Relaxed structures: NaBa3Ru2O9

In NaBa3Ru2O9, every Na atom was replaced by Li, K or La. Each began in the structure of NaBa3Ru2O9, and the atoms and the lattice relaxed within its symmetry.

LaBa3Ru2O9 (P63/mmc), spin-polarized, relaxed in PBE:
{"group": "P6_3/mmc", "cell": {"a": 5.982, "c": 15.104}, "sites": [["Ba", "2b", 0, 0, 0.25], ["Ba", "4f", "1/3", "2/3", 0.6102], ["La", "2a", 0, 0, 0], ["O", "6h", 0.0162, 0.5081, 0.25], ["O", "12k", 0.1784, 0.3568, 0.0963], ["Ru", "4f", "1/3", "2/3", 0.1681]]}
